Relaxed structures: ZrPd2Al

In ZrPd2Al, every Zr atom was replaced by Sc or Ti. Each began in the structure of ZrPd2Al, and the atoms and the lattice relaxed within its symmetry.

ZrPd2Al (Fm-3m), relaxed in PBEsol (VASP):
{"group": "Fm-3m", "cell": {"a": 6.385}, "sites": [["Al", "4a", 0, 0, 0], ["Pd", "8c", 0.25, 0.25, 0.25], ["Zr", "4b", 0, 0, 0.5]]}

ZrPd2Al (Fm-3m), relaxed in LDA (ABINIT):
{"group": "Fm-3m", "cell": {"a": 6.332}, "sites": [["Al", "4a", 0, 0, 0], ["Pd", "8c", 0.25, 0.25, 0.25], ["Zr", "4b", 0, 0, 0.5]]}

TiPd2Al (Fm-3m), relaxed in PBEsol (VASP):
{"group": "Fm-3m", "cell": {"a": 6.179}, "sites": [["Al", "4a", 0, 0, 0], ["Pd", "8c", 0.25, 0.25, 0.25], ["Ti", "4b", 0, 0, 0.5]]}

TiPd2Al (Fm-3m), relaxed in LDA (ABINIT):
{"group": "Fm-3m", "cell": {"a": 6.122}, "sites": [["Al", "4a", 0, 0, 0], ["Pd", "8c", 0.25, 0.25, 0.25], ["Ti", "4b", 0, 0, 0.5]]}

TiPd2Al (Fm-3m), held on the lattice of ZrPd2Al, relaxed in PBEsol (VASP):
{"group": "Fm-3m", "cell": {"a": 6.385}, "sites": [["Al", "4a", 0, 0, 0], ["Pd", "8c", 0.25, 0.25, 0.25], ["Ti", "4b", 0, 0, 0.5]]}

TiPd2Al (Fm-3m), held on the lattice of ZrPd2Al, relaxed in LDA (ABINIT):
{"group": "Fm-3m", "cell": {"a": 6.332}, "sites": [["Al", "4a", 0, 0, 0], ["Pd", "8c", 0.25, 0.25, 0.25], ["Ti", "4b", 0, 0, 0.5]]}
